Relaxed structures: Sr2Au4InGa3

One point defect at a time was put into Sr2Au4InGa3: Au vacancy (site 1 of 3); Au interstitial. The perfect cell has 30 atoms. Its lattice was held, and the atoms relaxed.

Sr2Au4InGa3 (P-4m2), relaxed in r2SCAN:
{"group": "P-4m2", "cell": {"a": 4.519, "c": 10.862}, "sites": [["Au", "1a", 0, 0, 0], ["Au", "1b", 0.5, 0.5, 0], ["Au", "2g", 0, 0.5, 0.3559], ["Ga", "1d", 0, 0, 0.5], ["Ga", "2g", 0, 0.5, 0.1205], ["In", "1c", 0.5, 0.5, 0.5], ["Sr", "2g", 0, 0.5, 0.7578]]}

Sr2Au4InGa3 (P-4m2), relaxed in PBEsol:
{"group": "P-4m2", "cell": {"a": 4.477, "c": 10.821}, "sites": [["Au", "1a", 0, 0, 0], ["Au", "1b", 0.5, 0.5, 0], ["Au", "2g", 0, 0.5, 0.3555], ["Ga", "1d", 0, 0, 0.5], ["Ga", "2g", 0, 0.5, 0.1214], ["In", "1c", 0.5, 0.5, 0.5], ["Sr", "2g", 0, 0.5, 0.7577]]}

A neutral Au vacancy (site 1 of 3) in Sr2Au4InGa3 (P-4m2), 30-atom cell, relaxed in r2SCAN:
{"group": "C222", "cell": {"a": 6.391, "b": 19.173, "c": 10.862}, "sites": [["Au", "2b", 0, 0.5, 0], ["Au", "4g", 0, 0.1685, 0], ["Au", "4g", 0, 0.3249, 0], ["Au", "4k", 0.25, 0.25, 0.3695], ["Au", "8l", 0.2492, 0.08, 0.6557], ["Ga", "2d", 0, 0, 0.5], ["Ga", "4h", 0, 0.3383, 0.5], ["Ga", "4k", 0.25, 0.25, 0.1329], ["Ga", "8l", 0.248, 0.0842, 0.893], ["In", "2c", 0, 0.5, 0.5], ["In", "4h", 0, 0.1591, 0.5], ["Sr", "4k", 0.25, 0.25, 0.7492], ["Sr", "8l", 0.2498, 0.4169, 0.2343]]}

A neutral Au vacancy (site 1 of 3) in Sr2Au4InGa3 (P-4m2), 30-atom cell, relaxed in PBEsol:
{"group": "C222", "cell": {"a": 6.331, "b": 18.994, "c": 10.821}, "sites": [["Au", "2b", 0, 0.5, 0], ["Au", "4g", 0, 0.1704, 0], ["Au", "4g", 0, 0.3267, 0], ["Au", "4k", 0.25, 0.25, 0.3684], ["Au", "8l", 0.248, 0.0798, 0.6562], ["Ga", "2d", 0, 0, 0.5], ["Ga", "4h", 0, 0.338, 0.5], ["Ga", "4k", 0.25, 0.25, 0.1335], ["Ga", "8l", 0.2417, 0.0828, 0.893], ["In", "2c", 0, 0.5, 0.5], ["In", "4h", 0, 0.1594, 0.5], ["Sr", "4k", 0.25, 0.25, 0.7495], ["Sr", "8l", 0.2475, 0.4164, 0.2354]]}

A neutral Au interstitial in Sr2Au4InGa3 (P-4m2), 30-atom cell, relaxed in r2SCAN:
31
Lattice="4.5191 4.5191 0 -9.0381 4.5191 0 0 0 10.8621" pbc="T T T"
Au 0.027 0.034 0.021
Au 2.287 2.294 0.091
Ga -2.232 4.553 1.03
Ga 2.419 4.543 1.462
Ga -6.883 4.563 1.462
Sr -0.02 2.753 2.498
Sr -4.445 6.353 2.498
Sr -4.492 2.294 2.555
Au 0.027 0.034 3.174
Au -2.232 4.553 3.67
Au -6.425 4.487 4.047
Au 1.96 4.619 4.047
In -2.234 2.42 5.431
In -2.231 6.686 5.431
In 2.287 2.294 5.451
Ga -4.365 4.527 5.539
Ga -0.1 4.579 5.539
Ga 0.027 0.034 5.717
Au -4.492 2.294 7.024
Au 0.004 2.332 7.031
Au -4.468 6.774 7.031
Sr 2.308 4.542 8.23
Sr -6.772 4.564 8.23
Sr -2.232 4.553 8.342
Ga -4.492 2.294 9.539
Ga 0.064 2.27 9.57
Ga -4.529 6.837 9.57
Au -2.218 2.183 10.828
Au -4.656 4.533 10.787
Au 0.191 4.573 10.787
Au -2.247 6.923 10.828

A neutral Au interstitial in Sr2Au4InGa3 (P-4m2), 30-atom cell, relaxed in PBEsol:
31
Lattice="4.477 4.477 0 -8.9539 4.477 0 0 0 10.8213" pbc="T T T"
Au 0.027 0.034 0.031
Au 2.265 2.272 0.088
Ga -2.212 4.511 1.036
Ga -6.808 4.519 1.464
Ga 2.385 4.503 1.464
Sr -4.45 2.272 2.548
Sr -0.025 2.729 2.485
Sr -4.398 6.292 2.485
Au 0.027 0.034 3.156
Au -2.212 4.511 3.656
Au -6.362 4.446 4.022
Au 1.939 4.576 4.022
In 2.265 2.272 5.427
In -2.205 2.391 5.413
In -2.218 6.631 5.413
Ga -4.319 4.486 5.519
Ga -0.104 4.535 5.519
Ga 0.027 0.034 5.693
Au -4.45 2.272 6.995
Au 0.008 2.314 7.014
Au -4.432 6.707 7.014
Sr -6.711 4.522 8.198
Sr 2.288 4.5 8.198
Sr -2.212 4.511 8.31
Ga 0.064 2.249 9.529
Ga -4.45 2.272 9.492
Ga -4.487 6.773 9.529
Au -2.198 2.162 10.786
Au -4.612 4.493 10.752
Au 0.189 4.529 10.752
Au -2.225 6.86 10.786
